Relaxed structures: Cd2InVO6

A uniaxial stress strained Cd2InVO6 along [001]. Positive strain is tensile. Indices refer to the conventional cell of the ordered crystal (C2/m). The atoms and the rest of the lattice relaxed, so that the only stress is the imposed one.

Cd2InVO6 (C2/m), -2% uniaxial strain along [001], relaxed in PBEsol (VASP):
{"group": "C2/m", "cell": {"a": 9.348, "b": 5.61, "c": 5.297, "beta": 123.52}, "sites": [["Cd", "4i", 0.2473, 0, 0.7214], ["In", "2a", 0, 0, 0], ["O", "4i", 0.2267, 0.5, 0.8511], ["O", "8j", 0.0672, 0.2631, 0.3358], ["V", "2d", 0, 0.5, 0.5]]}

Cd2InVO6 (C2/m), -1% uniaxial strain along [001], relaxed in PBEsol (VASP):
{"group": "C2/m", "cell": {"a": 9.358, "b": 5.587, "c": 5.351, "beta": 123.94}, "sites": [["Cd", "4i", 0.2473, 0, 0.7229], ["In", "2a", 0, 0, 0], ["O", "4i", 0.2274, 0.5, 0.8525], ["O", "8j", 0.067, 0.263, 0.3365], ["V", "2d", 0, 0.5, 0.5]]}

Cd2InVO6 (C2/m), +1% uniaxial strain along [001], relaxed in PBEsol (VASP):
{"group": "C2/m", "cell": {"a": 9.378, "b": 5.543, "c": 5.46, "beta": 124.72}, "sites": [["Cd", "4i", 0.247, 0, 0.7257], ["In", "2a", 0, 0, 0], ["O", "4i", 0.2287, 0.5, 0.8552], ["O", "8j", 0.0667, 0.2626, 0.3381], ["V", "2d", 0, 0.5, 0.5]]}

Cd2InVO6 (C2/m), +2% uniaxial strain along [001], relaxed in PBEsol (VASP):
{"group": "C2/m", "cell": {"a": 9.388, "b": 5.522, "c": 5.514, "beta": 125.08}, "sites": [["Cd", "4i", 0.2467, 0, 0.7268], ["In", "2a", 0, 0, 0], ["O", "4i", 0.2294, 0.5, 0.8564], ["O", "8j", 0.0666, 0.2625, 0.3389], ["V", "2d", 0, 0.5, 0.5]]}

Cd2InVO6 (C2/m), +2% uniaxial strain along [001], other dimensions held, relaxed in PBEsol (VASP):
{"group": "C2/m", "cell": {"a": 9.427, "b": 5.565, "c": 5.514, "beta": 124.87}, "sites": [["Cd", "4i", 0.2467, 0, 0.7256], ["In", "2a", 0, 0, 0], ["O", "4i", 0.2287, 0.5, 0.8555], ["O", "8j", 0.0666, 0.2629, 0.3388], ["V", "2d", 0, 0.5, 0.5]]}
